Relaxed structures: Ni3Si

In Ni3Si, one Si atom in 8 was replaced by Mn, Fe or Au. All runs used one cell of 32 atoms, in which the atoms and the lattice relaxed.

Ni3Si (Pm-3m), relaxed in MS0 (VASP):
{"group": "Pm-3m", "cell": {"a": 3.446}, "sites": [["Ni", "3c", 0, 0.5, 0.5], ["Si", "1a", 0, 0, 0]]}

Mn substituting for Si in Ni3Si (Pm-3m), 1 in 8, spin-polarized, relaxed in r2SCAN (our DFT code):
{"group": "Pm-3m", "cell": {"a": 6.953}, "sites": [["Mn", "1a", 0, 0, 0], ["Ni", "12i", 0, 0.254, 0.254], ["Ni", "12j", 0.2512, 0.2512, 0.5], ["Si", "1b", 0.5, 0.5, 0.5], ["Si", "3c", 0, 0.5, 0.5], ["Si", "3d", 0, 0, 0.5]]}

Mn substituting for Si in Ni3Si (Pm-3m), 1 in 8, spin-polarized, relaxed in PBEsol (our DFT code):
{"group": "Pm-3m", "cell": {"a": 6.935}, "sites": [["Mn", "1a", 0, 0, 0], ["Ni", "12i", 0, 0.2522, 0.2522], ["Ni", "12j", 0.2508, 0.2508, 0.5], ["Si", "1b", 0.5, 0.5, 0.5], ["Si", "3c", 0, 0.5, 0.5], ["Si", "3d", 0, 0, 0.5]]}

Mn substituting for Si in Ni3Si (Pm-3m), 1 in 8, spin-polarized, relaxed in HSE06 (our DFT code) (doubtful):
{"group": "Pm-3m", "cell": {"a": 6.981}, "sites": [["Mn", "1a", 0, 0, 0], ["Ni", "12i", 0, 0.2544, 0.2544], ["Ni", "12j", 0.2516, 0.2516, 0.5], ["Si", "1b", 0.5, 0.5, 0.5], ["Si", "3c", 0, 0.5, 0.5], ["Si", "3d", 0, 0, 0.5]]}

Fe substituting for Si in Ni3Si (Pm-3m), 1 in 8, spin-polarized, relaxed in r2SCAN (our DFT code):
{"group": "Pm-3m", "cell": {"a": 6.943}, "sites": [["Fe", "1a", 0, 0, 0], ["Ni", "12i", 0, 0.2519, 0.2519], ["Ni", "12j", 0.2507, 0.2507, 0.5], ["Si", "1b", 0.5, 0.5, 0.5], ["Si", "3c", 0, 0.5, 0.5], ["Si", "3d", 0, 0, 0.5]]}

Fe substituting for Si in Ni3Si (Pm-3m), 1 in 8, spin-polarized, relaxed in PBEsol (our DFT code):
{"group": "Pm-3m", "cell": {"a": 6.931}, "sites": [["Fe", "1a", 0, 0, 0], ["Ni", "12i", 0, 0.2512, 0.2512], ["Ni", "12j", 0.2506, 0.2506, 0.5], ["Si", "1b", 0.5, 0.5, 0.5], ["Si", "3c", 0, 0.5, 0.5], ["Si", "3d", 0, 0, 0.5]]}

Fe substituting for Si in Ni3Si (Pm-3m), 1 in 8, spin-polarized, relaxed in HSE06 (our DFT code) (doubtful):
{"group": "Pm-3m", "cell": {"a": 6.974}, "sites": [["Fe", "1a", 0, 0, 0], ["Ni", "12i", 0, 0.2521, 0.2521], ["Ni", "12j", 0.2509, 0.2509, 0.5], ["Si", "1b", 0.5, 0.5, 0.5], ["Si", "3c", 0, 0.5, 0.5], ["Si", "3d", 0, 0, 0.5]]}

Au substituting for Si in Ni3Si (Pm-3m), 1 in 8, relaxed in r2SCAN (our DFT code):
{"group": "Pm-3m", "cell": {"a": 6.984}, "sites": [["Au", "1a", 0, 0, 0], ["Ni", "12i", 0, 0.2588, 0.2588], ["Ni", "12j", 0.2524, 0.2524, 0.5], ["Si", "1b", 0.5, 0.5, 0.5], ["Si", "3c", 0, 0.5, 0.5], ["Si", "3d", 0, 0, 0.5]]}

Au substituting for Si in Ni3Si (Pm-3m), 1 in 8, relaxed in PBEsol (our DFT code):
{"group": "Pm-3m", "cell": {"a": 6.973}, "sites": [["Au", "1a", 0, 0, 0], ["Ni", "12i", 0, 0.2583, 0.2583], ["Ni", "12j", 0.2522, 0.2522, 0.5], ["Si", "1b", 0.5, 0.5, 0.5], ["Si", "3c", 0, 0.5, 0.5], ["Si", "3d", 0, 0, 0.5]]}

Au substituting for Si in Ni3Si (Pm-3m), 1 in 8, relaxed in MS0 (VASP):
{"group": "Pm-3m", "cell": {"a": 6.945}, "sites": [["Au", "1a", 0, 0, 0], ["Ni", "12i", 0, 0.2584, 0.2584], ["Ni", "12j", 0.2518, 0.2518, 0.5], ["Si", "1b", 0.5, 0.5, 0.5], ["Si", "3c", 0, 0.5, 0.5], ["Si", "3d", 0, 0, 0.5]]}

Au substituting for Si in Ni3Si (Pm-3m), 1 in 8, relaxed in HSE06 (our DFT code):
{"group": "Pm-3m", "cell": {"a": 6.98}, "sites": [["Au", "1a", 0, 0, 0], ["Ni", "12i", 0, 0.2599, 0.2599], ["Ni", "12j", 0.2526, 0.2526, 0.5], ["Si", "1b", 0.5, 0.5, 0.5], ["Si", "3c", 0, 0.5, 0.5], ["Si", "3d", 0, 0, 0.5]]}
